Crystal record: CsFeF3 (P63/mmc)

The starting structure is Materials Project mp-555302.

Method
VASP relaxed the atoms and the lattice in PBE+U, with PBE PAW potentials (F, Fe_pv, Cs_sv), a 520 eV cutoff, Gaussian smearing of 0.05 eV, U = 5.3 eV on Fe d and 4×4×2 k-points along the computed cell's own vectors. r2SCAN was run once at that geometry, with no U, from the same starting spins. The spins are collinear and spin–orbit coupling is left out, so no moment has an orbital part. An atom's moment is the part within a sphere round it, so the atoms' moments needn't add up to the cell's. In a test, such moments on V to Ni lay typically 0.2 to 0.4 μB from measured ordered moments. In a test, a search of spin orders like the one below ended with antiparallel spins for three in four known antiferromagnets, and with parallel ones for seven in eight ferromagnets.

Computing times, on virtual CPUs of a shared Intel Xeon server
Method | k-points | Work | Runs | Total CPU time
PBE+U (VASP) | 4×4×2 | 1 cell of 30 atoms, relaxed | 7 | 7.4 h
r2SCAN (VASP) | 4×4×2 | 1 cell of 30 atoms, fixed geometry | 1 | 4 h
A total includes any relaxation, mostly from another method's geometry, and further runs for band edges, spin states, other properties or references, whose cells and meshes can differ.

The PBE+U formation energy is against the pure elements, each relaxed by the same method but with no U on Fe. It includes the fitted corrections of Wang et al. (2021) that the Materials Project uses: −0.462 eV for each F and −2.256 eV for each Fe. In a test on known compounds, such values lay typically 0.05 eV per atom from measured enthalpies, and over 0.18 in one case of ten. It doesn't show whether the crystal is stable against other compounds.

Structure
The crystal is hexagonal (P63/mmc). Its 30-atom cell in fractional coordinates:
a, b, c = 6.304, 6.304, 14.822 Å; α, β, γ = 90°, 90°, 120°
F 0.1661 0.8339 0.5787
F 0.1661 0.3322 0.9213
F 0.6678 0.8339 0.9213
F 0.1661 0.8339 0.9213
F 0.8339 0.1661 0.4213
F 0.3322 0.1661 0.0787
F 0.0448 0.5224 0.75
F 0.5224 0.0448 0.25
F 0.5224 0.4776 0.25
F 0.4776 0.5224 0.75
F 0.4776 0.9552 0.75
F 0.9552 0.4776 0.25
F 0.6678 0.8339 0.5787
F 0.8339 0.6678 0.0787
F 0.8339 0.1661 0.0787
F 0.3322 0.1661 0.4213
F 0.1661 0.3322 0.5787
F 0.8339 0.6678 0.4213
Fe 0 0 0.5
Fe 0.6667 0.3333 0.1525
Fe 0.3333 0.6667 0.6525
Fe 0.3333 0.6667 0.8475
Fe 0.6667 0.3333 0.3475
Fe 0 0 0
Cs 0 0 0.75
Cs 0 0 0.25
Cs 0.6667 0.3333 0.5963
Cs 0.3333 0.6667 0.0963
Cs 0.3333 0.6667 0.4037
Cs 0.6667 0.3333 0.9037

Spin moments in μB, in the same order of atoms:
PBE+U: 0.03 0.00 0.00 0.00 0.03 0.00 0.04 0.04 0.04 0.04 0.04 0.04 0.03 0.00 0.00 0.03 0.03 0.03 3.80 3.78 3.79 3.78 3.79 −3.78 0.00 0.00 0.00 0.00 0.00 0.00
r2SCAN: 0.06 0.00 0.00 0.00 0.06 0.00 0.07 0.07 0.07 0.07 0.07 0.07 0.06 0.00 0.00 0.06 0.06 0.06 3.70 3.69 3.71 3.69 3.71 −3.68 0.00 0.00 0.00 0.00 0.00 0.00

Results
Net spin moment of the 30-atom cell: PBE+U gives 16.00 μB, r2SCAN gives 16.05 μB
Formation energy: PBE+U gives −2.766 eV/atom
Volume: PBE+U gives 17.01 Å³ per atom

In PBE+U the state given has antiparallel spins that don't cancel, and a gap at the computed k-points. Its spins started with sizes of 5 μB on Fe. The crystal was first relaxed from a start with parallel spins, and two other patterns of signs were then tried at that geometry. The lower lay 6 meV per atom of Fe below the first state, so it was relaxed in its turn and is the one given. The first had parallel spins, with a net moment of 24.00 μB for this cell. So small a difference leaves the true order open. The relaxation kept the symmetry of the atoms and their starting spins. Any distortions of under 0.02 Å were then averaged out.

Experiment
The measured lattice constant a is 6.1639 Å (Hoppe and Benner, 1990), while PBE+U gives 6.304 Å. The measured lattice constant c is 14.8702 Å (Hoppe and Benner, 1990), while PBE+U gives 14.822 Å.